Relaxed structures: CuO2

In CuO2, every Cu atom was replaced by Ag or Au. Each began in the structure of CuO2, and the atoms and the lattice relaxed within its symmetry.

AuO2 (Cmcm), relaxed in PBE+D3(BJ) (Quantum ESPRESSO):
{"group": "Cmcm", "cell": {"a": 3.044, "b": 10.67, "c": 5.103}, "sites": [["Au", "4c", 0, 0.1402, 0.25], ["O", "4c", 0, 0.239, 0.75], ["O", "4c", 0, 0.4798, 0.75]]}

AgO2 (Cmcm), held on the lattice of CuO2, relaxed in PBE+D3(BJ) (Quantum ESPRESSO):
{"group": "Cmcm", "cell": {"a": 2.812, "b": 9.717, "c": 4.246}, "sites": [["Ag", "4c", 0, 0.1424, 0.25], ["O", "4c", 0, 0.2083, 0.75], ["O", "4c", 0, 0.4979, 0.25]]}
